Zr9Cr4Ni (P63/mmc)

The starting structure is that of Zr9Mo4Ni (P63/mmc), with Mo replaced by Cr.

Method
VASP relaxed the atoms and the lattice in PBE, with PBE PAW potentials (Cr_pv, Ni_pv, Zr_sv), a 520 eV cutoff, Gaussian smearing of 0.1 eV and 4×4×3 k-points along the computed cell's own vectors. The spins are collinear and spin–orbit coupling is left out, so no moment has an orbital part. An atom's moment is the part within a sphere round it, so the atoms' moments needn't add up to the cell's.

Computing times, on virtual CPUs of a shared server
Method | k-points | Work | Runs | Total CPU time
PBE (VASP) | 4×4×3 | 1 cell of 28 atoms, relaxed | 5 | 8.5 h
A total includes any relaxation, mostly from another method's geometry, and further runs for band edges, spin states, other properties or references, whose cells and meshes can differ.

The PBE formation energy is against the pure elements, each relaxed by the same method, and has no fitted corrections. In a test on known compounds, such values lay typically 0.05 eV per atom from measured enthalpies, and over 0.18 in one case of ten. It doesn't show whether the crystal is stable against other compounds.

Structure
The crystal is hexagonal, P63/mmc (No. 194), with a = 8.707 Å, c = 8.015 Å. These and the sites are of the conventional cell, and the computed one has 28 atoms.

Element | Site | Position | Spin moment in PBE (μB)
Cr | 6h | 0.2029, 0.1014, 1/4 | 0.32
Cr | 2a | 0, 0, 0 | −0.24
Ni | 2c | 1/3, 2/3, 1/4 | 0.00
Zr | 12k | 0.1942, 0.3885, 0.0544 | −0.02
Zr | 6h | 0.5418, 0.0836, 1/4 | −0.02

Results
Property | Method and value
Net spin moment of the 28-atom cell | PBE gives 1.06 μB
Formation energy | PBE gives −0.029 eV/atom
Volume | PBE gives 18.79 Å³ per atom

In PBE the state given has antiparallel spins that don't cancel, and no gap or one of under 0.1 eV. Its spins started with sizes of 3 μB on Cr and 1.5 μB on Ni. The crystal was first relaxed from a start with parallel spins, and two other patterns of signs were then tried at that geometry. Both ended with much the same moments as the first. An order that wasn't tried may lie lower. The relaxation kept the symmetry of the atoms and their starting spins. Any distortions of under 0.02 Å were then averaged out.